Relaxed structures: Pb4SeS3

In Pb4SeS3, a fraction x of the Pb atoms was replaced by Sn. Every composition used one cell of 8 atoms with 4 of these sites, and the atoms and the lattice relaxed.

Sn4SeS3 (Pm-3m), unstable to distortion according to a learned potential, relaxed in PBE (GPAW):
{"group": "Pm-3m", "cell": {"a": 5.891}, "sites": [["S", "3d", 0, 0, 0.5], ["Se", "1b", 0.5, 0.5, 0.5], ["Sn", "1a", 0, 0, 0], ["Sn", "3c", 0, 0.5, 0.5]]}
